Relaxed structures: Cs2SnPbI6

In Cs2SnPbI6, every Cs atom was replaced by Na, Rb or Tl. Each began in the structure of Cs2SnPbI6, and the atoms and the lattice relaxed within its symmetry.

Rb2SnPbI6 (P4/mmm), unstable to distortion according to a learned potential, relaxed in PBEsol (GPAW):
{"group": "P4/mmm", "cell": {"a": 8.739, "c": 6.207}, "sites": [["I", "1b", 0, 0, 0.5], ["I", "1d", 0.5, 0.5, 0.5], ["I", "4j", 0.2525, 0.2525, 0], ["Pb", "1a", 0, 0, 0], ["Rb", "2e", 0, 0.5, 0.5], ["Sn", "1c", 0.5, 0.5, 0]]}

Tl2SnPbI6 (P4/mmm), unstable to distortion according to a learned potential, relaxed in PBEsol (GPAW):
{"group": "P4/mmm", "cell": {"a": 8.647, "c": 6.141}, "sites": [["I", "1b", 0, 0, 0.5], ["I", "1d", 0.5, 0.5, 0.5], ["I", "4j", 0.2525, 0.2525, 0], ["Pb", "1a", 0, 0, 0], ["Sn", "1c", 0.5, 0.5, 0], ["Tl", "2e", 0, 0.5, 0.5]]}

Tl2SnPbI6 (P4/mmm), held on the lattice of Cs2SnPbI6, relaxed in PBEsol (GPAW):
{"group": "P4/mmm", "cell": {"a": 8.756, "c": 6.218}, "sites": [["I", "1b", 0, 0, 0.5], ["I", "1d", 0.5, 0.5, 0.5], ["I", "4j", 0.2525, 0.2525, 0], ["Pb", "1a", 0, 0, 0], ["Sn", "1c", 0.5, 0.5, 0], ["Tl", "2e", 0, 0.5, 0.5]]}
